Relaxed structures: In5Ga3N8

One point defect at a time was put into In5Ga3N8: In vacancy (site 2 of 5); Ga-on-In antisite (site 3 of 5). The perfect cell has 32 atoms. Its lattice was held, and the atoms relaxed.

In5Ga3N8 (Pm), relaxed in HSE06:
{"group": "Pm", "cell": {"a": 5.916, "b": 3.393, "c": 11.024, "beta": 90.12}, "sites": [["Ga", "1a", 0.3422, 0, 0.4979], ["Ga", "1a", 0.6605, 0, 0.7457], ["Ga", "1a", 0.6653, 0, 0.2523], ["In", "1a", 0.3375, 0, 0.9998], ["In", "1b", 0.1687, 0.5, 0.7422], ["In", "1b", 0.1706, 0.5, 0.2574], ["In", "1b", 0.8255, 0.5, 0.4999], ["In", "1b", 0.8276, 0.5, 0], ["N", "1a", 0.3522, 0, 0.806], ["N", "1a", 0.3589, 0, 0.3205], ["N", "1a", 0.6467, 0, 0.5687], ["N", "1a", 0.6658, 0, 0.0756], ["N", "1b", 0.1641, 0.5, 0.0629], ["N", "1b", 0.1839, 0.5, 0.5459], ["N", "1b", 0.815, 0.5, 0.8003], ["N", "1b", 0.8154, 0.5, 0.3049]]}

In5Ga3N8 (Pm), relaxed in PBEsol:
{"group": "Pm", "cell": {"a": 5.915, "b": 3.389, "c": 11.047, "beta": 90.14}, "sites": [["Ga", "1a", 0.3424, 0, 0.498], ["Ga", "1a", 0.6608, 0, 0.7456], ["Ga", "1a", 0.6654, 0, 0.2523], ["In", "1a", 0.3375, 0, 0.9995], ["In", "1b", 0.1681, 0.5, 0.7419], ["In", "1b", 0.1705, 0.5, 0.2573], ["In", "1b", 0.826, 0.5, 0.4997], ["In", "1b", 0.8271, 0.5, 0.9993], ["N", "1a", 0.3529, 0, 0.806], ["N", "1a", 0.3599, 0, 0.3211], ["N", "1a", 0.6464, 0, 0.5691], ["N", "1a", 0.6657, 0, 0.0762], ["N", "1b", 0.1635, 0.5, 0.0633], ["N", "1b", 0.1847, 0.5, 0.5458], ["N", "1b", 0.8142, 0.5, 0.8001], ["N", "1b", 0.8149, 0.5, 0.3048]]}

In5Ga3N8 (Pm), relaxed in r2SCAN+D3(BJ)-ATM:
{"group": "Pm", "cell": {"a": 5.915, "b": 3.387, "c": 11.031, "beta": 90.15}, "sites": [["Ga", "1a", 0.3426, 0, 0.4978], ["Ga", "1a", 0.6604, 0, 0.7455], ["Ga", "1a", 0.6655, 0, 0.2524], ["In", "1a", 0.3376, 0, 0.9997], ["In", "1b", 0.1683, 0.5, 0.7418], ["In", "1b", 0.1707, 0.5, 0.2577], ["In", "1b", 0.8256, 0.5, 0.4998], ["In", "1b", 0.8271, 0.5, 0.9996], ["N", "1a", 0.3533, 0, 0.8059], ["N", "1a", 0.3606, 0, 0.3211], ["N", "1a", 0.6458, 0, 0.5692], ["N", "1a", 0.6655, 0, 0.0765], ["N", "1b", 0.1634, 0.5, 0.0633], ["N", "1b", 0.1849, 0.5, 0.5453], ["N", "1b", 0.814, 0.5, 0.7998], ["N", "1b", 0.8148, 0.5, 0.3047]]}

A neutral In vacancy (site 2 of 5) in In5Ga3N8 (Pm), 32-atom cell, spin-polarized, relaxed in HSE06:
31
Lattice="0 -6.7854 0 5.9155 -3.3927 -0.0062 -0.0116 3.3927 11.024" pbc="T T T"
In 3.89 -6.745 0.004
In 3.89 -3.433 0.004
In 0.973 -1.696 0.012
N 3.829 -6.773 2.134
N 3.829 -3.405 2.134
N 1.09 -1.696 2.204
N 1.106 -5.089 2.5
In 4.877 -8.482 2.812
Ga 2.032 -6.836 2.823
Ga 2.032 -3.342 2.823
In 4.915 -5.089 2.853
N 2.096 -3.378 4.76
N 2.096 -0.015 4.76
N 4.832 -5.089 4.996
N 4.818 -1.696 4.97
Ga 3.901 -6.787 5.53
In 1.022 -5.089 5.475
Ga 3.901 -3.391 5.53
In 1.025 -1.696 5.534
N 3.805 -3.396 7.463
N 3.805 0.003 7.463
N 1.076 1.696 7.604
N 1.098 -1.696 7.671
In 4.916 -5.089 8.201
Ga 1.985 -3.409 8.203
In 4.905 -1.696 8.164
Ga 1.985 0.017 8.203
N 2.008 -3.512 10.122
N 2.008 0.12 10.122
N 4.791 -5.089 10.311
N 4.919 -1.696 10.308

A neutral In vacancy (site 2 of 5) in In5Ga3N8 (Pm), 32-atom cell, spin-polarized, relaxed in PBEsol:
31
Lattice="0 -6.7774 0 5.9145 -3.3887 -0.0071 -0.0133 3.3887 11.0467" pbc="T T T"
In 3.881 -6.739 0.008
In 3.881 -3.427 0.008
In 0.971 -1.694 0.025
N 3.819 -6.766 2.139
N 3.819 -3.4 2.139
N 1.092 -1.694 2.213
N 1.101 -5.083 2.525
In 4.896 -8.472 2.807
Ga 2.013 -6.803 2.822
Ga 2.013 -3.363 2.822
In 4.916 -5.083 2.853
N 2.106 -3.367 4.773
N 2.106 -0.022 4.773
N 4.828 -5.083 5.008
N 4.81 -1.694 4.988
Ga 3.903 -6.778 5.539
In 1.022 -5.083 5.465
Ga 3.903 -3.388 5.539
In 1.022 -1.694 5.541
N 3.803 -3.395 7.478
N 3.803 0.007 7.478
N 1.083 1.694 7.612
N 1.104 -1.694 7.686
In 4.924 -5.083 8.231
Ga 1.984 -3.407 8.222
In 4.911 -1.694 8.178
Ga 1.984 0.018 8.222
N 2 -3.51 10.134
N 2 0.122 10.134
N 4.798 -5.083 10.338
N 4.913 -1.694 10.321

A neutral In vacancy (site 2 of 5) in In5Ga3N8 (Pm), 32-atom cell, spin-polarized, relaxed in r2SCAN:
31
Lattice="0 -6.7901 0 5.928 -3.3951 -0.0072 -0.0134 3.3951 11.056" pbc="T T T"
In 3.895 -6.749 0.005
In 3.895 -3.437 0.005
In 0.975 -1.698 0.017
N 3.831 -6.777 2.141
N 3.831 -3.408 2.141
N 1.098 -1.698 2.216
N 1.114 -5.093 2.507
In 4.896 -8.488 2.816
Ga 2.033 -6.834 2.828
Ga 2.033 -3.351 2.828
In 4.927 -5.093 2.862
N 2.107 -3.379 4.77
N 2.107 -0.016 4.77
N 4.836 -5.093 5.016
N 4.821 -1.698 4.99
Ga 3.907 -6.791 5.546
In 1.023 -5.093 5.489
Ga 3.907 -3.394 5.546
In 1.026 -1.698 5.547
N 3.804 -3.4 7.481
N 3.804 0.005 7.481
N 1.083 1.698 7.628
N 1.104 -1.698 7.693
In 4.929 -5.093 8.229
Ga 1.987 -3.41 8.229
In 4.914 -1.698 8.184
Ga 1.987 0.015 8.229
N 2.006 -3.509 10.144
N 2.006 0.114 10.144
N 4.809 -5.093 10.346
N 4.929 -1.698 10.331

A neutral In vacancy (site 2 of 5) in In5Ga3N8 (Pm), 32-atom cell, spin-polarized, relaxed in r2SCAN+D3(BJ)-ATM:
31
Lattice="0 -6.7738 0 5.9153 -3.3869 -0.0075 -0.014 3.3869 11.0314" pbc="T T T"
In 3.886 -6.733 0.005
In 3.886 -3.428 0.005
In 0.972 -1.693 0.018
N 3.823 -6.761 2.137
N 3.823 -3.399 2.137
N 1.095 -1.693 2.211
N 1.112 -5.08 2.491
In 4.888 -8.467 2.808
Ga 2.028 -6.816 2.819
Ga 2.028 -3.344 2.819
In 4.918 -5.08 2.855
N 2.102 -3.372 4.757
N 2.102 -0.015 4.757
N 4.825 -5.08 5.006
N 4.811 -1.693 4.979
Ga 3.898 -6.774 5.533
In 1.021 -5.08 5.478
Ga 3.898 -3.387 5.533
In 1.023 -1.693 5.533
N 3.794 -3.393 7.465
N 3.794 0.006 7.465
N 1.081 1.693 7.614
N 1.101 -1.693 7.675
In 4.919 -5.08 8.213
Ga 1.981 -3.4 8.212
In 4.903 -1.693 8.165
Ga 1.981 0.013 8.212
N 1.997 -3.495 10.125
N 1.997 0.108 10.125
N 4.807 -5.08 10.327
N 4.917 -1.693 10.307

A neutral Ga-on-In antisite (site 3 of 5) in In5Ga3N8 (Pm), 32-atom cell, relaxed in HSE06:
32
Lattice="0 -6.7854 0 5.9155 -3.3927 -0.0062 -0.0116 3.3927 11.024" pbc="T T T"
In 1.019 -1.696 0.009
N 3.831 -6.798 2.109
N 3.831 -3.38 2.109
N 1.081 -5.089 2.19
N 1.093 -1.696 2.207
Ga 2.009 -6.788 2.801
In 4.907 -5.089 2.812
Ga 2.009 -3.39 2.801
In 4.907 -8.482 2.863
N 2.096 -3.387 4.768
N 2.096 -0.006 4.768
N 4.823 -5.089 4.972
N 4.816 -1.696 5.036
In 1.031 -5.089 5.512
In 1.008 -1.696 5.534
Ga 3.9 -6.76 5.564
Ga 3.9 -3.418 5.564
N 3.853 -3.489 7.544
N 3.853 0.096 7.544
N 0.975 -1.696 7.699
N 1.088 1.696 7.66
Ga 4.888 -5.089 8.196
Ga 1.967 -3.408 8.249
In 4.907 -1.696 8.184
Ga 1.967 0.015 8.249
N 4.924 -5.089 10.163
N 1.96 -3.392 10.192
N 1.96 0 10.192
N 4.935 -1.696 10.33
In 3.915 -3.412 10.983
In 0.977 -1.696 10.988
In 3.915 0.019 10.983

A neutral Ga-on-In antisite (site 3 of 5) in In5Ga3N8 (Pm), 32-atom cell, relaxed in PBEsol:
32
Lattice="0 -6.7774 0 5.9145 -3.3887 -0.0071 -0.0133 3.3887 11.0467" pbc="T T T"
In 1.022 -1.694 0.015
N 3.827 -6.79 2.112
N 3.827 -3.376 2.112
N 1.085 -5.083 2.196
N 1.097 -1.694 2.213
Ga 2.007 -6.78 2.808
In 4.909 -5.083 2.82
Ga 2.007 -3.386 2.808
In 4.909 -8.472 2.873
N 2.098 -3.383 4.773
N 2.098 -0.006 4.773
N 4.817 -5.083 4.984
N 4.809 -1.694 5.049
In 1.027 -5.083 5.526
In 1.006 -1.694 5.548
Ga 3.898 -6.752 5.575
Ga 3.898 -3.414 5.575
N 3.847 -3.488 7.555
N 3.847 0.099 7.555
N 0.972 -1.694 7.717
N 1.089 1.694 7.676
Ga 4.886 -5.083 8.21
In 4.904 -1.694 8.2
Ga 1.965 -3.402 8.264
Ga 1.965 0.013 8.264
N 4.924 -5.083 10.174
N 1.958 -3.387 10.206
N 1.958 -0.002 10.206
N 4.935 -1.694 10.347
In 3.913 -3.409 11.009
In 0.975 -1.694 11.018
In 3.913 0.021 11.009

A neutral Ga-on-In antisite (site 3 of 5) in In5Ga3N8 (Pm), 32-atom cell, relaxed in r2SCAN:
32
Lattice="0 -6.7901 0 5.928 -3.3951 -0.0072 -0.0134 3.3951 11.056" pbc="T T T"
In 1.024 -1.698 0.012
N 3.833 -6.803 2.115
N 3.833 -3.382 2.115
N 1.089 -5.093 2.201
N 1.1 -1.698 2.218
Ga 2.015 -6.793 2.812
In 4.918 -5.093 2.822
Ga 2.015 -3.393 2.812
In 4.918 -8.488 2.877
N 2.106 -3.389 4.777
N 2.106 -0.006 4.777
N 4.827 -5.093 4.99
N 4.819 -1.698 5.058
In 1.032 -5.093 5.529
Ga 3.905 -6.764 5.582
Ga 3.905 -3.421 5.582
In 1.01 -1.698 5.551
N 3.854 -3.496 7.562
N 3.854 0.101 7.562
N 0.974 -1.698 7.724
N 1.093 1.698 7.684
Ga 4.895 -5.093 8.217
In 4.916 -1.698 8.204
Ga 1.97 -3.41 8.272
Ga 1.97 0.015 8.272
N 4.934 -5.093 10.18
N 1.963 -3.394 10.212
N 1.963 -0.001 10.212
N 4.947 -1.698 10.357
In 3.921 -3.415 11.015
In 0.977 -1.698 11.022
In 3.921 0.02 11.015

A neutral Ga-on-In antisite (site 3 of 5) in In5Ga3N8 (Pm), 32-atom cell, relaxed in r2SCAN+D3(BJ)-ATM:
32
Lattice="0 -6.7738 0 5.9153 -3.3869 -0.0075 -0.014 3.3869 11.0314" pbc="T T T"
In 1.023 -1.693 0.013
N 3.825 -6.787 2.11
N 3.825 -3.374 2.11
N 1.086 -5.08 2.196
N 1.098 -1.693 2.214
Ga 2.009 -6.776 2.805
In 4.908 -5.08 2.815
Ga 2.009 -3.384 2.805
In 4.908 -8.467 2.871
N 2.102 -3.381 4.766
N 2.102 -0.006 4.766
N 4.817 -5.08 4.979
N 4.809 -1.693 5.048
In 1.03 -5.08 5.517
In 1.007 -1.693 5.539
Ga 3.897 -6.747 5.569
Ga 3.897 -3.413 5.569
N 3.845 -3.487 7.545
N 3.845 0.101 7.545
N 0.971 -1.693 7.707
N 1.09 1.693 7.667
Ga 4.884 -5.08 8.197
In 4.904 -1.693 8.185
Ga 1.965 -3.401 8.253
Ga 1.965 0.014 8.253
N 4.923 -5.08 10.156
N 1.958 -3.385 10.189
N 1.958 -0.001 10.189
N 4.936 -1.693 10.333
In 3.912 -3.407 10.99
In 0.974 -1.693 10.999
In 3.912 0.02 10.99
